Relaxed structures: PdGeS3

The amount of Pt in PdGeS3 was varied, by putting it in place of one Pd atom in cells of 30 and 20 atoms. In each cell the atoms and the lattice relaxed.

PdGeS3 (C2/m), relaxed in rVV10:
{"group": "C2/m", "cell": {"a": 14.369, "b": 3.527, "c": 9.082, "beta": 106.92}, "sites": [["Ge", "4i", 0.0868, 0.5, 0.8141], ["Pd", "4i", 0.1147, 0, 0.471], ["S", "4i", 0.0782, 0.5, 0.2886], ["S", "4i", 0.1306, 0, 0.9773], ["S", "4i", 0.179, 0.5, 0.6473]]}

Pt substituting for Pd in PdGeS3 (C2/m), 16.7% Pt, relaxed in r2SCAN+rVV10:
30
Lattice="-7.1038 -5.1977 0.0214 7.1038 -5.1977 -0.0214 -2.6791 0 8.72" pbc="T T T"
S -1.914 -6.93 0.288
S 5.201 -5.197 0.262
S -1.903 -3.465 0.284
Ge -1.731 -8.664 1.678
Ge -1.731 -5.196 1.678
Ge -1.712 -1.733 1.675
S 0.324 -8.66 2.571
S 0.324 -5.2 2.571
S 0.34 -1.733 2.558
S 3.652 -6.93 3.055
S -3.471 -5.196 3.082
S 3.633 -3.467 3.061
Pt 0.365 -6.93 4.124
Pd -6.749 -5.2 4.148
Pd 0.355 -3.462 4.126
Pd -3.034 -6.93 4.594
Pd 4.074 -5.198 4.572
Pd -3.03 -3.465 4.593
S 0.774 -5.201 5.631
S -6.315 -6.93 5.662
S -6.33 -3.462 5.652
S -3.017 -8.664 6.161
S -3.017 -5.196 6.161
S -3.002 -1.733 6.158
Ge -0.968 -8.663 7.045
Ge -0.968 -5.197 7.045
Ge -0.953 -1.733 7.044
S -0.767 -6.93 8.434
S -0.758 -3.466 8.434
S -7.862 -5.197 8.455

Pt substituting for Pd in PdGeS3 (C2/m), 16.7% Pt, relaxed in rVV10:
30
Lattice="-7.1979 -5.2935 0.0034 7.1979 -5.2935 -0.0034 -2.6926 0 8.6892" pbc="T T T"
S -1.936 -7.058 0.2
S 5.272 -5.294 0.193
S -1.926 -3.529 0.197
Ge -1.756 -8.824 1.618
Ge -1.756 -5.292 1.618
Ge -1.737 -1.765 1.616
S 0.348 -8.82 2.525
S 0.348 -5.296 2.525
S 0.363 -1.765 2.515
S 3.686 -7.058 3.047
S -3.53 -5.292 3.056
S 3.668 -3.531 3.052
Pt 0.398 -7.058 4.097
Pd -6.811 -5.296 4.104
Pd 0.386 -3.527 4.101
Pd -3.08 -7.058 4.589
Pd 4.124 -5.293 4.585
Pd -3.074 -3.529 4.588
S -6.364 -7.058 5.639
S 0.821 -5.298 5.627
S -6.377 -3.524 5.63
S -3.053 -8.824 6.175
S -3.053 -5.292 6.175
S -3.039 -1.765 6.172
Ge -0.957 -8.822 7.074
Ge -0.957 -5.294 7.074
Ge -0.943 -1.765 7.072
S -0.76 -7.058 8.492
S -7.946 -5.293 8.493
S -0.748 -3.529 8.49

Pt substituting for Pd in PdGeS3 (C2/m), 25% Pt, relaxed in r2SCAN+rVV10:
20
Lattice="-0.0035 -6.9352 -0.001 7.103 -1.73 -0.0353 -2.6972 -3.4678 8.714" pbc="T T T"
S 5.206 -5.197 0.248
S 5.2 -1.729 0.25
Ge 5.384 -6.93 1.641
Ge 5.378 -3.464 1.64
S 0.337 -5.207 2.568
S 0.331 -1.731 2.57
S 3.64 -6.928 3.036
S 3.636 -3.462 3.039
Pt 0.361 -6.937 4.123
Pd 0.348 -3.47 4.126
Pd 4.058 -8.663 4.552
Pd 4.057 -5.196 4.553
S 0.754 -8.667 5.631
S 0.757 -5.209 5.631
S 4.061 -10.398 6.119
S 4.065 -6.93 6.119
Ge -0.993 -8.67 7.04
Ge -0.99 -5.202 7.04
S -0.78 -10.404 8.426
S -0.786 -6.936 8.427

Pt substituting for Pd in PdGeS3 (C2/m), 25% Pt, relaxed in rVV10:
20
Lattice="-0.0048 -7.0635 -0.0019 7.1999 -1.7607 -0.0071 -2.7001 -3.5314 8.673" pbc="T T T"
S 5.273 -5.291 0.186
S 5.269 -1.759 0.188
Ge 5.45 -7.056 1.606
Ge 5.445 -3.526 1.605
S 0.358 -5.303 2.514
S 0.352 -1.764 2.516
S 3.674 -7.054 3.038
S 3.671 -3.524 3.042
Pt 0.398 -7.066 4.086
Pd 0.384 -3.534 4.091
Pd 4.113 -8.821 4.573
Pd 4.114 -5.289 4.575
S 0.812 -8.828 5.615
S 0.816 -5.306 5.616
S 4.134 -10.589 6.158
S 4.138 -7.056 6.158
Ge -0.968 -8.83 7.061
Ge -0.965 -5.298 7.062
S -0.756 -10.597 8.474
S -0.762 -7.065 8.476
